Relaxed structures: WMoCSi

Superlattices of WMoCSi and NbMoCSi were built with (0001) interfaces. Each has n planes of W and then n of Nb, and n was varied. Each stands free: its atoms and lattice relaxed, so the two kinds of layer share one in-plane lattice. The two pure crystals are given unstrained, in the same structure.

NbWMo2C2Si2 (P3m1), 1 + 1 superlattice, relaxed in PBEsol (GPAW):
{"group": "P3m1", "cell": {"a": 2.968, "c": 13.262}, "sites": [["C", "1b", "1/3", "2/3", 0.1166], ["C", "1b", "1/3", "2/3", 0.6281], ["Mo", "1a", 0, 0, 0.015], ["Mo", "1a", 0, 0, 0.5239], ["Nb", "1a", 0, 0, 0.2261], ["Si", "1b", "1/3", "2/3", 0.3822], ["Si", "1b", "1/3", "2/3", 0.875], ["W", "1a", 0, 0, 0.7331]]}

NbWMo2C2Si2 (P3m1), 2 + 2 superlattice, relaxed in r2SCAN (VASP):
{"group": "P3m1", "cell": {"a": 2.993, "c": 26.559}, "sites": [["C", "1b", "1/3", "2/3", 0.0551], ["C", "1b", "1/3", "2/3", 0.3104], ["C", "1b", "1/3", "2/3", 0.5673], ["C", "1b", "1/3", "2/3", 0.8119], ["Mo", "1a", 0, 0, 0.0038], ["Mo", "1a", 0, 0, 0.26], ["Mo", "1a", 0, 0, 0.5146], ["Mo", "1a", 0, 0, 0.7589], ["Nb", "1a", 0, 0, 0.1102], ["Nb", "1a", 0, 0, 0.366], ["Si", "1b", "1/3", "2/3", 0.1885], ["Si", "1b", "1/3", "2/3", 0.4443], ["Si", "1b", "1/3", "2/3", 0.6904], ["Si", "1b", "1/3", "2/3", 0.9346], ["W", "1a", 0, 0, 0.6198], ["W", "1a", 0, 0, 0.8642]]}

NbWMo2C2Si2 (P3m1), 2 + 2 superlattice, relaxed in PBEsol (GPAW):
{"group": "P3m1", "cell": {"a": 2.966, "c": 26.558}, "sites": [["C", "1b", "1/3", "2/3", 0.0556], ["C", "1b", "1/3", "2/3", 0.3105], ["C", "1b", "1/3", "2/3", 0.5668], ["C", "1b", "1/3", "2/3", 0.8119], ["Mo", "1a", 0, 0, 0.0048], ["Mo", "1a", 0, 0, 0.2603], ["Mo", "1a", 0, 0, 0.5146], ["Mo", "1a", 0, 0, 0.7594], ["Nb", "1a", 0, 0, 0.1103], ["Nb", "1a", 0, 0, 0.3656], ["Si", "1b", "1/3", "2/3", 0.1884], ["Si", "1b", "1/3", "2/3", 0.4437], ["Si", "1b", "1/3", "2/3", 0.6903], ["Si", "1b", "1/3", "2/3", 0.935], ["W", "1a", 0, 0, 0.619], ["W", "1a", 0, 0, 0.8639]]}

NbMoCSi (P3m1), relaxed in r2SCAN (VASP):
{"group": "P3m1", "cell": {"a": 3.001, "c": 6.774}, "sites": [["C", "1a", 0, 0, 0.2394], ["Mo", "1b", "1/3", "2/3", 0.0413], ["Nb", "1b", "1/3", "2/3", 0.4566], ["Si", "1a", 0, 0, 0.7627]]}
